Crystal record: Ba2SrCl6 (Immm)

The starting structure is a calculated one from the Alexandria database (agm005766034).

How was it computed?
Structure relaxed by HSE06 in our DFT code. Relaxed separately: r2SCAN (our DFT code), r2SCAN+SOC (our DFT code) and the machine-learned potential PET-OMat-S.

Computing times, on virtual CPUs of a shared AMD EPYC server
Method | k-points | One run
HSE06 (our DFT code) | 5×5×5 | 59 s on 4 CPUs
HSE06 (VASP) | 3×3×3 | not given
r2SCAN (our DFT code) | 5×5×5 | 61 s on 1 CPU
MS-PBEl (VASP) | 5×5×5 | not given
r2SCAN+SOC (our DFT code) | 5×5×5 | 59 s on 2 CPUs
HISS (our DFT code) | 3×3×3 | 70 s on 1 CPU
PET-OMat-S | n/a | under 1 s on 1 CPU
One run is the wall time to compute the 9-atom cell from scratch, at fixed geometry with those k-points, plus any analysis of its bands, orbitals and charges, which differs between methods. Semilocal runs correct the energies, forces and stresses of HSE06 (VASP) and HISS (our DFT code) for a coarse k-mesh, and a single run's time leaves them out.

Where are the atoms?
The crystal is orthorhombic (Immm). Its primitive cell in extended XYZ format, in Å:
9
Lattice="5.1221 0 0 0 7.2469 0 2.561 3.6235 7.6564" pbc="T T T"
Cl 2.561 5.517 0
Cl 2.561 1.73 0
Cl 5.122 1.772 2.485
Cl 2.561 9.099 5.171
Cl 5.122 5.475 2.485
Cl 2.561 5.395 5.171
Sr 0 0 0
Ba 5.122 7.247 5.126
Ba 2.561 3.623 2.53

Ba has 8 Cl at 3.16 to 3.18 Å; Sr has 8 Cl at 3.05 to 3.09 Å.

What is known of its stability?
At 0 K, PBEsol in our DFT code finds no imaginary vibration at the zone centre.

What does the calculation predict?
Property | Method and value
Band gap (eV) | HSE06 gives 6.70, r2SCAN gives 5.96, r2SCAN+SOC gives 5.96
Formation energy (eV/atom) | HSE06 gives −2.747, r2SCAN gives −2.915, r2SCAN+SOC gives −2.915, PET-OMat-S gives −2.720
Volume per atom (Å³) | HSE06 gives 31.58, r2SCAN gives 31.47, r2SCAN+SOC gives 31.46, PET-OMat-S gives 32.31
Bulk modulus (GPa) | PET-OMat-S gives 30
Shear modulus (GPa) | PET-OMat-S gives 12
Debye temperature from elasticity (K) | PET-OMat-S gives 197
Highest TO phonon at Γ (cm⁻¹) | PET-OMat-S gives 181

In HSE06 the gap is indirect; the conduction edge is mainly Cl s.